Ba2SnIn (Cm)

Ba2SnIn was built from Ba2GaAl (R3m) by replacing Ga by Sn, then replacing Al by In.

r2SCAN: meta-GGA DFT (VASP), gave the structure
HSE06: hybrid DFT (VASP), at the r2SCAN geometry
PBEsol: plane-wave DFT (GPAW), relaxed for itself
PET-MAD-S 1.6: machine-learned potential, relaxed for itself

Computing times, on virtual CPUs of a shared Intel Xeon server
Method | k-points | One run
r2SCAN (VASP) | 9×9×4 | not given
r2SCAN (GPAW) | 9×9×4 | 6.1 min on 8 CPUs
PBEsol (GPAW) | 9×9×4 | 14 min on 2 CPUs
HLE17 (VASP) | 9×9×4 | not given
HSE06 (VASP) | 8×8×4 | not given
PET-MAD-S 1.6 | n/a | under 1 s on 1 CPU
One run is the wall time to compute the 4-atom cell from scratch, at fixed geometry with those k-points, plus any analysis of its bands, orbitals and charges, which differs between methods. HSE06 (VASP) takes its exact exchange from every second k-point along each axis.

To within 0.02 Å, the relaxed crystal has the higher symmetry R3m. In a test of crystals so near a higher symmetry, about one in twenty had stopped over 1 meV per atom short of its minimum. The Fermi velocity is from interpolated bands, which at times puts it 10 to 20% too low. HSE06 tends to make a metal's bands too wide and its moments too large, so a GGA is often nearer to measurement. The density of states is a broadened average over interpolated bands, and can be 20% or more from the value at the Fermi level itself. The k-mesh alone can make changes of about 3% in the density of states, so its trend here is hardly resolved.

Property | r2SCAN | HSE06 | PBEsol | PET-MAD-S 1.6
Formation energy (eV/atom) | −0.556 | n/a | −0.455 | −0.576
Volume per atom (Å³) | 47.16 | n/a | 44.40 | 45.87
Bulk modulus (GPa) | n/a | n/a | n/a | 19
Density of states at E_F (states/eV per atom) | 0.67 | 0.56 | 0.77 | n/a
Mean Fermi velocity (10⁵ m/s) | 3.6 | 4.4 | 3.3 | n/a

It has no band gap in r2SCAN. It has none in HSE06 either.

At 0 K, PET-MAD-S 1.6 finds no imaginary vibration in a supercell of 16 atoms.

data_Ba2SnIn
_symmetry_space_group_name_H-M 'Cm'
_symmetry_Int_Tables_number 8
_cell_length_a 8.353
_cell_length_b 4.823
_cell_length_c 9.768
_cell_angle_alpha 90
_cell_angle_beta 106.54
_cell_angle_gamma 90
loop_
_atom_site_label
_atom_site_fract_x
_atom_site_fract_y
_atom_site_fract_z
In1 0.7726 0 0.3178
Sn1 0.4048 0 0.2142
Ba1 0.9983 0 0.9946
Ba2 0.1773 0 0.5324